Relaxed structures: MoMn

Films of MoMn with (010) faces were cut to different thicknesses. Each has the bulk's composition, and bare surfaces. Indices refer to the conventional cell of the ordered crystal (Cmmm). On the cubic axes of the simpler crystal in which Mn and Mo aren't told apart, (010) is of the type {110}. The in-plane lattice was held at the bulk's, and all atoms relaxed.

The (010) surface of MoMn (Cmmm), 6.4 Å film, spin-polarized, relaxed in PBEsol (VASP) (doubtful):
6
Lattice="4.0639 0 0 0 3.0678 0 0 0 17.2373" pbc="T T F"
Mo 2.032 0 6.491
Mn 0 1.534 6.669
Mn 0 0 8.619
Mo 2.032 1.534 8.619
Mn 0 1.534 10.568
Mo 2.032 0 10.746

The (010) surface of MoMn (Cmmm), 8.5 Å film, spin-polarized, relaxed in PBEsol (VASP):
8
Lattice="4.0639 0 0 0 3.0678 0 0 0 19.356" pbc="T T F"
Mo 2.032 0 6.497
Mn 0 1.534 6.648
Mo 2.032 1.534 8.587
Mn 0 0 8.68
Mn 0 1.534 10.676
Mo 2.032 0 10.769
Mn 0 0 12.708
Mo 2.032 1.534 12.859

The (010) surface of MoMn (Cmmm), 10.6 Å film, spin-polarized, relaxed in PBEsol (VASP) (doubtful):
10
Lattice="4.0639 0 0 0 3.0678 0 0 0 21.4747" pbc="T T F"
Mo 2.032 0 6.491
Mn 0 1.534 6.67
Mn 0 0 8.635
Mo 2.032 1.534 8.609
Mo 2.032 0 10.737
Mn 0 1.534 10.737
Mn 0 0 12.839
Mo 2.032 1.534 12.866
Mn 0 1.534 14.805
Mo 2.032 0 14.984

The (010) surface of MoMn (Cmmm), 12.7 Å film, spin-polarized, relaxed in PBEsol (VASP):
12
Lattice="4.0639 0 0 0 3.0678 0 0 0 23.5934" pbc="T T F"
Mo 2.032 0 6.498
Mn 0 1.534 6.66
Mo 2.032 1.534 8.595
Mn 0 0 8.663
Mo 2.032 0 10.747
Mn 0 1.534 10.71
Mo 2.032 1.534 12.846
Mn 0 0 12.884
Mn 0 1.534 14.93
Mo 2.032 0 14.998
Mn 0 0 16.934
Mo 2.032 1.534 17.095
